Computed properties of BeCd2STe2 (P63mc)

This crystal was modelled from BeZn2STe2 (P63mc; itself made from ZnTe by substitution) by replacing Zn by Cd.

r2SCAN: meta-GGA DFT (our DFT code), gave the structure
HSE06: hybrid DFT (VASP), at the r2SCAN geometry

Computing times, on virtual CPUs of a shared AMD EPYC server
Method | k-points | One run
r2SCAN (our DFT code) | 7×7×1 | 51 s on 1 CPU
TASK (GPAW) | 7×7×1 | not given
SCAN (VASP) | 7×7×1 | not given
HSE06 (VASP) | 4×4×1 | not given
r2SCAN0 (our DFT code) | 4×4×1 | 77 s on 2 CPUs
One run is the wall time to compute the 12-atom cell from scratch, at fixed geometry with those k-points, plus any analysis of its bands, orbitals and charges, which differs between methods.

Spin-orbit coupling is left out of the properties listed below, though the crystal holds Te. The formation energy's elemental references include the S8 molecule. For the thermal conductivity, force constants were fitted to randomly displaced supercells, with k-meshes of their own, for the phonons' Boltzmann equation with three-phonon, four-phonon and isotope scattering. The crystal is perfect, ordered and at its 0 K volume, and conduction and scattering by electrons are left out. With r2SCAN or PBEsol, half of about 90 measured crystals came within a fifth and nine in ten within a factor of 2, not counting the softest and most anharmonic, for which no value is given. A random alloy can conduct several times less than an ordered one, and tens of times less if its masses differ widely.

The crystal is hexagonal, P63mc (No. 186), with a = 4.247 Å, c = 21.186 Å. Its sites are Be 2b (2/3, 1/3, 0.1797); S 2b (2/3, 1/3, 0.2777); Cd 2b (1/3, 2/3, 0.0098), 2b (1/3, 2/3, 0.3171); Te 2b (1/3, 2/3, 0.1415), 2b (1/3, 2/3, 0.4493).

Property | r2SCAN | HSE06
Band gap (eV) | 0.78 | 1.19
Formation energy (eV/atom) | −0.592 | n/a
Volume per atom (Å³) | 27.57 | n/a
Mean lattice thermal conductivity at 300 K (W/(m K)) | 3.61 | n/a

In r2SCAN the gap is direct; the valence edge is mainly Te p; the conduction edge is mainly Cd s. r2SCAN0 typically makes a semiconductor's gap 0.7 eV too wide. The hybrid r2SCAN0 in our DFT code disagrees on the band gap, giving 2.09 eV. Local-orbital WC in the program GPAW disagrees on the band gap, giving 0.23 eV.

At 0 K, r2SCAN finds no imaginary vibration at the zone centre, though the machine-learned potential PET-OMat-S+D3(BJ) finds a vibration that is very soft or unstable.